Relaxed structures: CdSe

In CdSe, one Cd atom in 16 was replaced by Cu or Ag. All runs used one cell of 32 atoms, in which the atoms and the lattice relaxed.

Cu substituting for Cd in CdSe (F-43m), 1 in 16, spin-polarized, relaxed in r2SCAN (VASP):
{"group": "I-43m", "cell": {"a": 12.196}, "sites": [["Cd", "6b", 0, 0, 0.5], ["Cd", "24g", 0.0016, 0.2462, 0.2462], ["Cu", "2a", 0, 0, 0], ["Se", "8c", 0.1149, 0.1149, 0.1149], ["Se", "24g", 0.1248, 0.3737, 0.3737]]}

Cu substituting for Cd in CdSe (F-43m), 1 in 16, spin-polarized, relaxed in PBE (VASP):
{"group": "I-43m", "cell": {"a": 12.322}, "sites": [["Cd", "6b", 0, 0, 0.5], ["Cd", "24g", 0.0015, 0.2462, 0.2462], ["Cu", "2a", 0, 0, 0], ["Se", "8c", 0.115, 0.115, 0.115], ["Se", "24g", 0.1248, 0.3738, 0.3738]]}

Ag substituting for Cd in CdSe (F-43m), 1 in 16, spin-polarized, relaxed in r2SCAN (VASP):
{"group": "I-43m", "cell": {"a": 12.259}, "sites": [["Ag", "2a", 0, 0, 0], ["Cd", "6b", 0, 0, 0.5], ["Cd", "24g", 0.0016, 0.2488, 0.2488], ["Se", "8c", 0.1235, 0.1235, 0.1235], ["Se", "24g", 0.125, 0.125, 0.6254]]}
